Relaxed structures: Hf3TiS8

In Hf3TiS8, every S atom was replaced by O or Se. Each began in the structure of Hf3TiS8, and the atoms and the lattice relaxed within its symmetry.

Hf3TiS8 (R-3m), relaxed in r2SCAN+D3(BJ) (VASP):
{"group": "R-3m", "cell": {"a": 7.148, "c": 17.879}, "sites": [["Hf", "9d", 0, 0.5, 0.5], ["S", "6c", 0, 0, 0.2477], ["S", "18h", 0.0098, 0.5049, 0.2458], ["Ti", "3b", 0, 0, 0.5]]}

Hf3TiS8 (R-3m), relaxed in LDA (GPAW):
{"group": "R-3m", "cell": {"a": 7.02, "c": 17.441}, "sites": [["Hf", "9d", 0, 0.5, 0.5], ["S", "6c", 0, 0, 0.2506], ["S", "18h", 0.011, 0.5055, 0.2483], ["Ti", "3b", 0, 0, 0.5]]}

Hf3TiS8 (R-3m), relaxed in BEEF-vdW (VASP):
{"group": "R-3m", "cell": {"a": 7.205, "c": 19.035}, "sites": [["Hf", "9e", 0, 0.5, 0], ["S", "6c", 0, 0, 0.2565], ["S", "18h", 0.0097, 0.5049, 0.7416], ["Ti", "3a", 0, 0, 0]]}

Hf3TiO8 (Pm-3m), unstable to distortion according to a learned potential, relaxed in r2SCAN+D3(BJ) (VASP):
{"group": "Pm-3m", "cell": {"a": 4.971}, "sites": [["Hf", "3d", 0, 0, 0.5], ["O", "8g", 0.2533, 0.2533, 0.2533], ["Ti", "1b", 0.5, 0.5, 0.5]]}

Hf3TiO8 (Pm-3m), unstable to distortion according to a learned potential, relaxed in rev-vdW-DF2 (VASP):
{"group": "Pm-3m", "cell": {"a": 4.997}, "sites": [["Hf", "3d", 0, 0, 0.5], ["O", "8g", 0.2533, 0.2533, 0.2533], ["Ti", "1b", 0.5, 0.5, 0.5]]}

Hf3TiO8 (started in Pm-3m), unstable to distortion according to a learned potential, relaxed in BEEF-vdW (VASP):
{"group": "R-3m", "cell": {"a": 7.118, "c": 8.72}, "sites": [["Hf", "9d", 0, 0.5, 0.5], ["O", "6c", 0, 0, 0.253], ["O", "18h", 0.0041, 0.5021, 0.249], ["Ti", "3b", 0, 0, 0.5]]}

Hf3TiO8 (started in Pm-3m), unstable to distortion according to a learned potential, relaxed in LDA (SIESTA):
{"group": "R-3m", "cell": {"a": 6.974, "c": 8.558}, "sites": [["Hf", "9d", 0, 0.5, 0.5], ["O", "6c", 0, 0, 0.2535], ["O", "18h", 0.0051, 0.5025, 0.2489], ["Ti", "3b", 0, 0, 0.5]]}

Hf3TiSe8 (R-3m), relaxed in LDA (GPAW):
{"group": "R-3m", "cell": {"a": 7.225, "c": 18.503}, "sites": [["Hf", "9e", 0, 0.5, 0], ["Se", "6c", 0, 0, 0.247], ["Se", "18h", 0.0098, 0.5049, 0.7506], ["Ti", "3a", 0, 0, 0]]}

Hf3TiSe8 (R-3m), relaxed in BEEF-vdW (VASP):
{"group": "R-3m", "cell": {"a": 7.471, "c": 20.295}, "sites": [["Hf", "9d", 0, 0.5, 0.5], ["Se", "6c", 0, 0, 0.2453], ["Se", "18h", 0.0087, 0.5044, 0.2433], ["Ti", "3b", 0, 0, 0.5]]}

Hf3TiSe8 (R-3m), held on the lattice of Hf3TiS8, relaxed in r2SCAN+D3(BJ) (VASP):
{"group": "R-3m", "cell": {"a": 7.149, "c": 17.879}, "sites": [["Hf", "9e", 0, 0.5, 0], ["Se", "6c", 0, 0, 0.2438], ["Se", "18h", 0.009, 0.5045, 0.7542], ["Ti", "3a", 0, 0, 0]]}

Hf3TiSe8 (R-3m), held on the lattice of Hf3TiS8, relaxed in rev-vdW-DF2 (VASP):
{"group": "R-3m", "cell": {"a": 7.135, "c": 17.845}, "sites": [["Hf", "9d", 0, 0.5, 0.5], ["Se", "6c", 0, 0, 0.258], ["Se", "18h", 0.0093, 0.5046, 0.2558], ["Ti", "3b", 0, 0, 0.5]]}

Hf3TiSe8 (R-3m), held on the lattice of Hf3TiS8, relaxed in BEEF-vdW (VASP):
{"group": "R-3m", "cell": {"a": 7.207, "c": 19.033}, "sites": [["Hf", "9e", 0, 0.5, 0], ["Se", "6c", 0, 0, 0.2469], ["Se", "18h", 0.0089, 0.5045, 0.7509], ["Ti", "3a", 0, 0, 0]]}

Hf3TiSe8 (R-3m), held on the lattice of Hf3TiS8, relaxed in LDA (SIESTA):
{"group": "R-3m", "cell": {"a": 7.017, "c": 17.348}, "sites": [["Hf", "9e", 0, 0.5, 0], ["Se", "6c", 0, 0, 0.2402], ["Se", "18h", 0.0087, 0.5044, 0.7577], ["Ti", "3a", 0, 0, 0]]}
